Relaxed structures: Ag2InBi3

Biaxial strain was applied to Ag2InBi3 in the (001) plane. Positive strain is tensile. Indices refer to the conventional cell of the ordered crystal (Amm2). The atoms and the rest of the lattice relaxed, so that the only stress is the imposed one.

Ag2InBi3 (Amm2), unstable to distortion according to a learned potential, relaxed in PBEsol (VASP):
{"group": "Amm2", "cell": {"a": 3.41, "b": 5.062, "c": 17.742}, "sites": [["Ag", "2a", 0, 0, 0.6426], ["Ag", "2b", 0.5, 0, 0.5175], ["Bi", "2a", 0, 0, 0.0088], ["Bi", "2a", 0, 0, 0.3769], ["Bi", "2b", 0.5, 0, 0.7823], ["In", "2b", 0.5, 0, 0.172]]}

Ag2InBi3 (Amm2), +0.5% biaxial strain in the (001) plane, relaxed in r2SCAN (VASP):
{"group": "Amm2", "cell": {"a": 3.463, "b": 5.121, "c": 18.093}, "sites": [["Ag", "2a", 0, 0, 0.6413], ["Ag", "2b", 0.5, 0, 0.5176], ["Bi", "2a", 0, 0, 0.0104], ["Bi", "2a", 0, 0, 0.3796], ["Bi", "2b", 0.5, 0, 0.7791], ["In", "2b", 0.5, 0, 0.172]]}

Ag2InBi3 (Amm2), +0.5% biaxial strain in the (001) plane, relaxed in PBEsol (VASP):
{"group": "Amm2", "cell": {"a": 3.426, "b": 5.089, "c": 17.618}, "sites": [["Ag", "2a", 0, 0, 0.6425], ["Ag", "2b", 0.5, 0, 0.5169], ["Bi", "2a", 0, 0, 0.0093], ["Bi", "2a", 0, 0, 0.3764], ["Bi", "2b", 0.5, 0, 0.7825], ["In", "2b", 0.5, 0, 0.1724]]}

Ag2InBi3 (Amm2), +1% biaxial strain in the (001) plane, relaxed in r2SCAN (VASP):
{"group": "Amm2", "cell": {"a": 3.481, "b": 5.146, "c": 17.967}, "sites": [["Ag", "2a", 0, 0, 0.6411], ["Ag", "2b", 0.5, 0, 0.5169], ["Bi", "2a", 0, 0, 0.0113], ["Bi", "2a", 0, 0, 0.3791], ["Bi", "2b", 0.5, 0, 0.7793], ["In", "2b", 0.5, 0, 0.1723]]}

Ag2InBi3 (Amm2), +1% biaxial strain in the (001) plane, relaxed in PBEsol (VASP):
{"group": "Amm2", "cell": {"a": 3.443, "b": 5.114, "c": 17.493}, "sites": [["Ag", "2a", 0, 0, 0.6424], ["Ag", "2b", 0.5, 0, 0.5165], ["Bi", "2a", 0, 0, 0.0098], ["Bi", "2a", 0, 0, 0.3759], ["Bi", "2b", 0.5, 0, 0.7828], ["In", "2b", 0.5, 0, 0.1727]]}

Ag2InBi3 (Amm2), +1.5% biaxial strain in the (001) plane, relaxed in r2SCAN (VASP):
{"group": "Amm2", "cell": {"a": 3.498, "b": 5.172, "c": 17.841}, "sites": [["Ag", "2a", 0, 0, 0.6409], ["Ag", "2b", 0.5, 0, 0.5163], ["Bi", "2a", 0, 0, 0.0121], ["Bi", "2a", 0, 0, 0.3787], ["Bi", "2b", 0.5, 0, 0.7794], ["In", "2b", 0.5, 0, 0.1726]]}

Ag2InBi3 (Amm2), +1.5% biaxial strain in the (001) plane, relaxed in PBEsol (VASP):
{"group": "Amm2", "cell": {"a": 3.46, "b": 5.139, "c": 17.367}, "sites": [["Ag", "2a", 0, 0, 0.6424], ["Ag", "2b", 0.5, 0, 0.5161], ["Bi", "2a", 0, 0, 0.0101], ["Bi", "2a", 0, 0, 0.3754], ["Bi", "2b", 0.5, 0, 0.7831], ["In", "2b", 0.5, 0, 0.1729]]}

Ag2InBi3 (Amm2), +1.5% biaxial strain in the (001) plane, other dimensions held, relaxed in r2SCAN (VASP):
{"group": "Amm2", "cell": {"a": 3.498, "b": 5.172, "c": 18.217}, "sites": [["Ag", "2a", 0, 0, 0.6402], ["Ag", "2b", 0.5, 0, 0.5172], ["Bi", "2a", 0, 0, 0.0121], ["Bi", "2a", 0, 0, 0.3809], ["Bi", "2b", 0.5, 0, 0.7774], ["In", "2b", 0.5, 0, 0.1721]]}

Ag2InBi3 (Amm2), +1.5% biaxial strain in the (001) plane, other dimensions held, relaxed in PBEsol (VASP):
{"group": "Amm2", "cell": {"a": 3.46, "b": 5.139, "c": 17.74}, "sites": [["Ag", "2a", 0, 0, 0.6416], ["Ag", "2b", 0.5, 0, 0.5166], ["Bi", "2a", 0, 0, 0.0108], ["Bi", "2a", 0, 0, 0.3774], ["Bi", "2b", 0.5, 0, 0.7811], ["In", "2b", 0.5, 0, 0.1725]]}
